Relaxed structures: Co5Ni2

Films of Co5Ni2 with (001) faces were cut to different thicknesses. Each has the bulk's composition, and bare surfaces. Indices refer to the conventional cell of the ordered crystal (C2/m). On the cubic axes of the simpler crystal in which Co and Ni aren't told apart, (001) is of the type {210}. The in-plane lattice was held at the bulk's, and all atoms relaxed.

Co5Ni2 (C2/m), spin-polarized, relaxed in r2SCAN:
{"group": "C2/m", "cell": {"a": 7.764, "b": 3.534, "c": 5.502, "beta": 98.62}, "sites": [["Co", "2a", 0, 0, 0], ["Co", "4i", 0.1433, 0, 0.4281], ["Co", "4i", 0.2137, 0.5, 0.143], ["Ni", "4i", 0.0712, 0.5, 0.7127]]}

The (001) surface of Co5Ni2 (C2/m), 5.4 Å film, spin-polarized, relaxed in r2SCAN:
7
Lattice="3.5343 0 0 -1.7672 3.8829 0 0 0 17.6384" pbc="T T F"
Co 0 1.561 6.644
Ni 0 3.882 7.267
Co 1.767 2.374 7.99
Co 0 0.804 8.819
Co 0 3.116 9.648
Ni 1.767 1.608 10.371
Co 0 0.046 10.995

The (001) surface of Co5Ni2 (C2/m), 5.4 Å film, spin-polarized, relaxed in PBEsol:
7
Lattice="3.4861 0 0 -1.7431 3.8574 0 0 0 17.6384" pbc="T T F"
Co 0 1.601 6.652
Ni 1.743 0.025 7.306
Co 1.743 2.358 7.976
Co 0 0.798 8.819
Co 0 3.096 9.662
Ni 1.743 1.572 10.332
Co 1.743 3.854 10.987

The (001) surface of Co5Ni2 (C2/m), 10.8 Å film, spin-polarized, relaxed in r2SCAN:
14
Lattice="3.5343 0 0 -1.7672 3.8829 0 0 0 23.0509" pbc="T T F"
Co 0 1.589 6.629
Ni 1.767 0.027 7.254
Co 1.767 2.375 8
Co 0 0.82 8.8
Co 0 3.156 9.601
Ni 1.767 1.594 10.364
Co 0 0.044 11.132
Co 0 2.368 11.919
Ni 1.767 0.817 12.686
Co 1.767 3.138 13.45
Co 0 1.592 14.251
Co 1.767 0.036 15.051
Ni 1.767 2.385 15.797
Co 0 0.822 16.422

The (001) surface of Co5Ni2 (C2/m), 10.8 Å film, spin-polarized, relaxed in PBEsol:
14
Lattice="3.4861 0 0 -1.7431 3.8574 0 0 0 23.0509" pbc="T T F"
Co 0 1.596 6.656
Ni 1.743 0.035 7.29
Co 1.743 2.356 7.996
Co 0 0.791 8.814
Co 0 3.124 9.608
Ni 1.743 1.579 10.354
Co 0 0.032 11.153
Co 0 2.364 11.898
Ni 1.743 0.816 12.697
Co 1.743 3.129 13.443
Co 0 1.605 14.237
Co 1.743 0.039 15.055
Ni 1.743 2.36 15.761
Co 0 0.799 16.395

The (001) surface of Co5Ni2 (C2/m), 16.2 Å film, spin-polarized, relaxed in r2SCAN:
21
Lattice="3.5343 0 0 -1.7672 3.8829 0 0 0 28.4635" pbc="T T F"
Co 0 1.576 6.612
Ni 1.767 0.013 7.236
Co 1.767 2.359 7.987
Co 0 0.804 8.784
Co 0 3.14 9.585
Ni 1.767 1.582 10.349
Co 0 0.03 11.123
Co 0 2.367 11.907
Ni 1.767 0.821 12.669
Co 1.767 3.149 13.45
Co 0 1.607 14.232
Co 1.767 0.066 15.013
Ni 1.767 2.394 15.795
Co 0 0.848 16.557
Co 0 3.185 17.341
Ni 1.767 1.633 18.114
Co 0 0.075 18.879
Co 0 2.411 19.68
Co 1.767 0.856 20.477
Ni 1.767 3.202 21.227
Co 0 1.639 21.851

The (001) surface of Co5Ni2 (C2/m), 16.2 Å film, spin-polarized, relaxed in PBEsol:
21
Lattice="3.4861 0 0 -1.7431 3.8574 0 0 0 28.4635" pbc="T T F"
Co 0 1.592 6.658
Ni 1.743 0.03 7.293
Co 1.743 2.352 7.997
Co 0 0.787 8.816
Co 0 3.122 9.61
Ni 1.743 1.578 10.353
Co 0 0.027 11.147
Co 0 2.359 11.908
Ni 1.743 0.817 12.693
Co 1.743 3.132 13.448
Co 0 1.597 14.232
Co 1.743 0.062 15.015
Ni 1.743 2.377 15.77
Co 0 0.835 16.556
Co 0 3.167 17.316
Ni 1.743 1.615 18.111
Co 0 0.072 18.853
Co 0 2.407 19.648
Co 1.743 0.841 20.467
Ni 1.743 3.163 21.17
Co 0 1.602 21.805
